Pb2Te3 (C2/c)

The starting structure is a calculated one from the Alexandria database (agm002190290).

Method
Structure relaxed by PBEsol in the program VASP. Also run on that structure: the hybrid HSE06 (VASP). Relaxed separately: the machine-learned potential PET-OMAD-S.

Computing times, on virtual CPUs of a shared Intel Xeon server
Method | k-points | One run
PBEsol (VASP) | 5×5×3 | not given
r2SCAN (GPAW) | 5×5×3 | 10 min on 8 CPUs
mTASK (VASP) | 5×5×3 | not given
M06-SX (VASP) | 3×3×2 | not given
HSE06 (VASP) | 3×3×2 | not given
PET-OMAD-S | n/a | under 1 s on 1 CPU
One run is the wall time to compute the 10-atom cell from scratch, at fixed geometry with those k-points, plus any analysis of its bands, orbitals and charges, which differs between methods. Semilocal runs correct the energies, forces and stresses of HSE06 (VASP) for a coarse k-mesh, and a single run's time leaves them out.

A machine-learned potential finds that this structure, once disturbed, distorts and gains at least 7 meV per atom. Spin-orbit coupling is left out of the properties listed below, though the crystal holds Pb and Te. The HSE06 k-mesh is coarse, which can put its gap about 0.05 eV off.

Structure
The crystal is monoclinic (C2/c). Its primitive cell in POSCAR format:
Pb2Te3
1.0
5.4486 -3.3416 -0.0481
5.4486 3.3416 -0.0481
-2.9858 0 9.096
Te Pb
6 4
Direct
0.1613 0.8387 0.25
0.8387 0.1613 0.75
0.758 0.5771 0.4286
0.242 0.4229 0.5714
0.4229 0.242 0.0714
0.5771 0.758 0.9286
0.9113 0.313 0.1172
0.0887 0.687 0.8828
0.687 0.0887 0.3828
0.313 0.9113 0.6172

Stability
At 0 K, PET-OMAD-S finds a vibration that is very soft or unstable.

Properties
Band gap (eV): PBEsol gives 0.34, HSE06 gives 0.77
Formation energy (eV/atom): PBEsol gives −0.224, PET-OMAD-S gives −0.224
Volume per atom (Å³): PBEsol gives 33.03, PET-OMAD-S gives 32.89
Bulk modulus (GPa): PET-OMAD-S gives 30
Harmonic-mean electron mass (m_e): PBEsol gives 0.216

In PBEsol the gap is indirect; the valence edge is mainly Te p and Pb s; the conduction edge is mainly Te p and Pb p. The tight-binding model GFN1-xTB disagrees on the bulk modulus, giving 94 GPa.